Relaxed structures: LaFeIn5

In LaFeIn5, one In atom in 20 (12-fold site) was replaced by Mg, Hg or Pb. All runs used one cell of 28 atoms, in which the atoms and the lattice relaxed.

LaFeIn5 (P4/mmm), spin-polarized, not the ground state, relaxed in r2SCAN:
{"group": "P4/mmm", "cell": {"a": 4.703, "c": 7.724}, "sites": [["Fe", "1b", 0, 0, 0.5], ["In", "1c", 0.5, 0.5, 0], ["In", "4i", 0, 0.5, 0.309], ["La", "1a", 0, 0, 0]]}

LaFeIn5 (P4/mmm), spin-polarized, not the ground state, relaxed in r2SCAN+rVV10:
{"group": "P4/mmm", "cell": {"a": 4.674, "c": 7.681}, "sites": [["Fe", "1b", 0, 0, 0.5], ["In", "1c", 0.5, 0.5, 0], ["In", "4i", 0, 0.5, 0.3088], ["La", "1a", 0, 0, 0]]}

Mg substituting for In (12-fold site) in LaFeIn5 (P4/mmm), 1 in 20, spin-polarized, not the ground state, relaxed in r2SCAN:
{"group": "I4/mmm", "cell": {"a": 9.422, "c": 15.355}, "sites": [["Fe", "8f", 0.25, 0.25, 0.25], ["In", "2a", 0, 0, 0], ["In", "4c", 0, 0.5, 0], ["In", "16n", 0, 0.2444, 0.3482], ["In", "16n", 0, 0.2523, 0.1559], ["La", "8h", 0.2464, 0.2464, 0], ["Mg", "2b", 0, 0, 0.5]]}

Mg substituting for In (12-fold site) in LaFeIn5 (P4/mmm), 1 in 20, spin-polarized, not the ground state, relaxed in PBEsol:
{"group": "I4/mmm", "cell": {"a": 9.259, "c": 15.082}, "sites": [["Fe", "8f", 0.25, 0.25, 0.25], ["In", "2b", 0, 0, 0.5], ["In", "4c", 0, 0.5, 0], ["In", "16n", 0, 0.2461, 0.1531], ["In", "16n", 0, 0.2517, 0.3433], ["La", "8h", 0.2467, 0.2467, 0.5], ["Mg", "2a", 0, 0, 0]]}

Mg substituting for In (12-fold site) in LaFeIn5 (P4/mmm), 1 in 20, spin-polarized, not the ground state, relaxed in r2SCAN+rVV10:
{"group": "I4/mmm", "cell": {"a": 9.361, "c": 15.287}, "sites": [["Fe", "8f", 0.25, 0.25, 0.25], ["In", "2a", 0, 0, 0], ["In", "4c", 0, 0.5, 0], ["In", "16n", 0, 0.2447, 0.3481], ["In", "16n", 0, 0.2523, 0.1557], ["La", "8h", 0.2465, 0.2465, 0], ["Mg", "2b", 0, 0, 0.5]]}

Hg substituting for In (12-fold site) in LaFeIn5 (P4/mmm), 1 in 20, spin-polarized, not the ground state, relaxed in r2SCAN:
{"group": "I4/mmm", "cell": {"a": 9.405, "c": 15.432}, "sites": [["Fe", "8f", 0.25, 0.25, 0.25], ["Hg", "2b", 0, 0, 0.5], ["In", "2a", 0, 0, 0], ["In", "4c", 0, 0.5, 0], ["In", "16n", 0, 0.2498, 0.3454], ["In", "16n", 0, 0.2499, 0.1541], ["La", "8h", 0.2495, 0.2495, 0]]}

Hg substituting for In (12-fold site) in LaFeIn5 (P4/mmm), 1 in 20, spin-polarized, not the ground state, relaxed in PBEsol:
{"group": "I4/mmm", "cell": {"a": 9.244, "c": 15.105}, "sites": [["Fe", "8f", 0.25, 0.25, 0.25], ["Hg", "2b", 0, 0, 0.5], ["In", "2a", 0, 0, 0], ["In", "4c", 0, 0.5, 0], ["In", "16n", 0, 0.249, 0.3449], ["In", "16n", 0, 0.2503, 0.1553], ["La", "8h", 0.2496, 0.2496, 0]]}

Hg substituting for In (12-fold site) in LaFeIn5 (P4/mmm), 1 in 20, spin-polarized, not the ground state, relaxed in r2SCAN+rVV10:
{"group": "I4/mmm", "cell": {"a": 9.345, "c": 15.347}, "sites": [["Fe", "8f", 0.25, 0.25, 0.25], ["Hg", "2b", 0, 0, 0.5], ["In", "2a", 0, 0, 0], ["In", "4c", 0, 0.5, 0], ["In", "16n", 0, 0.2496, 0.3456], ["In", "16n", 0, 0.2499, 0.1541], ["La", "8h", 0.2496, 0.2496, 0]]}

Pb substituting for In (12-fold site) in LaFeIn5 (P4/mmm), 1 in 20, spin-polarized, not the ground state, relaxed in r2SCAN:
{"group": "I4/mmm", "cell": {"a": 9.401, "c": 15.569}, "sites": [["Fe", "8f", 0.25, 0.25, 0.25], ["In", "2a", 0, 0, 0], ["In", "4c", 0, 0.5, 0], ["In", "16n", 0, 0.2489, 0.1538], ["In", "16n", 0, 0.2539, 0.3432], ["La", "8h", 0.2489, 0.2489, 0.5], ["Pb", "2b", 0, 0, 0.5]]}

Pb substituting for In (12-fold site) in LaFeIn5 (P4/mmm), 1 in 20, spin-polarized, not the ground state, relaxed in PBEsol:
{"group": "I4/mmm", "cell": {"a": 9.223, "c": 15.248}, "sites": [["Fe", "8f", 0.25, 0.25, 0.25], ["In", "2a", 0, 0, 0], ["In", "4c", 0, 0.5, 0], ["In", "16n", 0, 0.2486, 0.1551], ["In", "16n", 0, 0.2537, 0.3421], ["La", "8h", 0.2489, 0.2489, 0.5], ["Pb", "2b", 0, 0, 0.5]]}

Pb substituting for In (12-fold site) in LaFeIn5 (P4/mmm), 1 in 20, spin-polarized, not the ground state, relaxed in r2SCAN+rVV10:
{"group": "I4/mmm", "cell": {"a": 9.342, "c": 15.481}, "sites": [["Fe", "8f", 0.25, 0.25, 0.25], ["In", "2a", 0, 0, 0], ["In", "4c", 0, 0.5, 0], ["In", "16n", 0, 0.2487, 0.1537], ["In", "16n", 0, 0.2539, 0.3434], ["La", "8h", 0.2489, 0.2489, 0.5], ["Pb", "2b", 0, 0, 0.5]]}
